Relaxed structures: Cs2Se

The outermost plane of Cs on both faces of a (010) film of Cs2Se was replaced by K, Rb or Tl. The film has 6 atoms in its cell. They relaxed, at the in-plane lattice that an earlier step gave it.

A (010) film of Cs2Se, about 10 Å thick, relaxed in PBEsol (our DFT code):
6
Lattice="5.4296 0 0 -2.7148 5.2794 0 0 0 20.2912" pbc="T T F"
Cs 1.303 1.802 6.444
Se 4.009 0.05 7.757
Cs -1.332 3.428 8.985
Cs 2.74 0.788 11.306
Se -0.063 2.689 12.534
Cs 2.661 4.441 13.847

A (010) film of Cs2Se, about 10 Å thick, relaxed in r2SCAN (VASP):
6
Lattice="5.4296 0 0 -2.7148 5.2794 0 0 0 20.2912" pbc="T T F"
Cs 1.308 1.827 6.233
Se 4.016 0.036 7.625
Cs -1.344 3.416 8.946
Cs 2.728 0.777 11.346
Se -0.056 2.676 12.666
Cs 2.665 4.467 14.058

A (010) film of Cs2Se, about 10 Å thick, relaxed in MS-B86bl (VASP):
6
Lattice="5.4296 0 0 -2.7148 5.2794 0 0 0 20.2912" pbc="T T F"
Cs 1.314 1.789 5.782
Se 4.022 0.032 7.258
Cs -1.357 3.458 8.676
Cs 2.716 0.819 11.615
Se -0.05 2.672 13.033
Cs 2.672 4.429 14.509

A (010) film of Cs2Se, about 10 Å thick, relaxed in LDA (SIESTA):
6
Lattice="5.4296 0 0 -2.7148 5.2794 0 0 0 20.2912" pbc="T T F"
Cs 1.301 1.808 6.68
Se 4.01 0.048 7.89
Cs -1.332 3.423 9.054
Cs 2.741 0.784 11.237
Se -0.062 2.688 12.402
Cs 2.659 4.448 13.611

A (010) film of Cs2Se, about 10 Å thick, with K for the outermost Cs, relaxed in PBEsol (our DFT code):
6
Lattice="5.4296 0 0 -2.7148 5.2794 0 0 0 20.4491" pbc="T T F"
K 1.301 1.638 6.815
Se 4.009 0.142 7.835
Cs -1.331 3.5 9.045
Cs 2.742 0.86 11.404
Se -0.063 2.782 12.614
K 2.659 4.277 13.634

A (010) film of Cs2Se, about 10 Å thick, with K for the outermost Cs, relaxed in r2SCAN (VASP):
6
Lattice="5.4296 0 0 -2.7148 5.2794 0 0 0 20.4491" pbc="T T F"
K 1.307 1.689 6.663
Se 4.017 0.109 7.698
Cs -1.344 3.482 9.005
Cs 2.729 0.842 11.444
Se -0.055 2.749 12.751
K 2.664 4.329 13.786

A (010) film of Cs2Se, about 10 Å thick, with K for the outermost Cs, relaxed in MS-B86bl (VASP):
6
Lattice="5.4296 0 0 -2.7148 5.2794 0 0 0 20.4491" pbc="T T F"
K 1.313 1.68 6.268
Se 4.022 0.094 7.372
Cs -1.355 3.505 8.767
Cs 2.717 0.866 11.682
Se -0.051 2.733 13.077
K 2.671 4.32 14.181

A (010) film of Cs2Se, about 10 Å thick, with K for the outermost Cs, relaxed in LDA (SIESTA):
6
Lattice="5.4296 0 0 -2.7148 5.2794 0 0 0 20.4491" pbc="T T F"
K 1.298 1.64 7.043
Se 4.01 0.145 7.97
Cs -1.328 3.495 9.104
Cs 2.744 0.855 11.345
Se -0.062 2.785 12.479
K 2.656 4.28 13.406

A (010) film of Cs2Se, about 10 Å thick, with Rb for the outermost Cs, relaxed in PBEsol (our DFT code):
6
Lattice="5.4296 0 0 -2.7148 5.2794 0 0 0 20.4491" pbc="T T F"
Rb 1.303 1.748 6.7
Se 4.01 0.074 7.831
Cs -1.333 3.458 9.057
Cs 2.739 0.818 11.392
Se -0.063 2.713 12.618
Rb 2.661 4.388 13.75

A (010) film of Cs2Se, about 10 Å thick, with Rb for the outermost Cs, relaxed in r2SCAN (VASP):
6
Lattice="5.4296 0 0 -2.7148 5.2794 0 0 0 20.4491" pbc="T T F"
Rb 1.308 1.784 6.528
Se 4.017 0.053 7.696
Cs -1.345 3.442 9.016
Cs 2.727 0.803 11.433
Se -0.055 2.693 12.754
Rb 2.665 4.424 13.921

A (010) film of Cs2Se, about 10 Å thick, with Rb for the outermost Cs, relaxed in MS-B86bl (VASP):
6
Lattice="5.4296 0 0 -2.7148 5.2794 0 0 0 20.4491" pbc="T T F"
Rb 1.315 1.759 6.09
Se 4.022 0.043 7.343
Cs -1.357 3.478 8.757
Cs 2.715 0.838 11.692
Se -0.05 2.683 13.107
Rb 2.672 4.398 14.359

A (010) film of Cs2Se, about 10 Å thick, with Rb for the outermost Cs, relaxed in LDA (SIESTA):
6
Lattice="5.4296 0 0 -2.7148 5.2794 0 0 0 20.4491" pbc="T T F"
Rb 1.301 1.753 6.931
Se 4.01 0.073 7.966
Cs -1.332 3.453 9.121
Cs 2.74 0.813 11.328
Se -0.062 2.713 12.483
Rb 2.659 4.393 13.519

A (010) film of Cs2Se, about 10 Å thick, with Tl for the outermost Cs, relaxed in PBEsol (our DFT code):
6
Lattice="5.4296 0 0 -2.7148 5.2794 0 0 0 20.4491" pbc="T T F"
Tl 1.527 1.386 6.602
Se 3.878 0.315 7.873
Cs -1.425 3.579 8.991
Cs 2.648 0.939 11.458
Se -0.195 2.954 12.576
Tl 2.884 4.026 13.847

A (010) film of Cs2Se, about 10 Å thick, with Tl for the outermost Cs, relaxed in r2SCAN (VASP):
6
Lattice="5.4296 0 0 -2.7148 5.2794 0 0 0 20.4491" pbc="T T F"
Tl 1.712 1.298 6.23
Se 3.811 0.346 7.798
Cs -1.543 3.636 8.963
Cs 2.529 0.996 11.487
Se -0.261 2.985 12.651
Tl 3.07 3.938 14.219

A (010) film of Cs2Se, about 10 Å thick, with Tl for the outermost Cs, relaxed in LDA (SIESTA):
6
Lattice="5.4296 0 0 -2.7148 5.2794 0 0 0 20.4491" pbc="T T F"
Tl 1.337 1.505 7.036
Se 3.991 0.247 8.029
Cs -1.348 3.527 9.032
Cs 2.724 0.888 11.417
Se -0.081 2.887 12.42
Tl 2.694 4.144 13.413
